Relaxed structures: YCu4Al8

In YCu4Al8, every Cu atom was replaced by Ni, Zn or Au. Each began in the structure of YCu4Al8, and the atoms and the lattice relaxed within its symmetry.

YCu4Al8 (I4/mmm), relaxed in PBE (Quantum ESPRESSO):
{"group": "I4/mmm", "cell": {"a": 8.804, "c": 5.137}, "sites": [["Al", "8i", 0, 0.3481, 0], ["Al", "8j", 0, 0.2188, 0.5], ["Cu", "8f", 0.25, 0.25, 0.25], ["Y", "2a", 0, 0, 0]]}

YAu4Al8 (I4/mmm), held on the lattice of YCu4Al8, relaxed in PBE (Quantum ESPRESSO):
{"group": "I4/mmm", "cell": {"a": 8.805, "c": 5.138}, "sites": [["Al", "8i", 0, 0.3557, 0], ["Al", "8j", 0, 0.2123, 0.5], ["Au", "8f", 0.25, 0.25, 0.25], ["Y", "2a", 0, 0, 0]]}
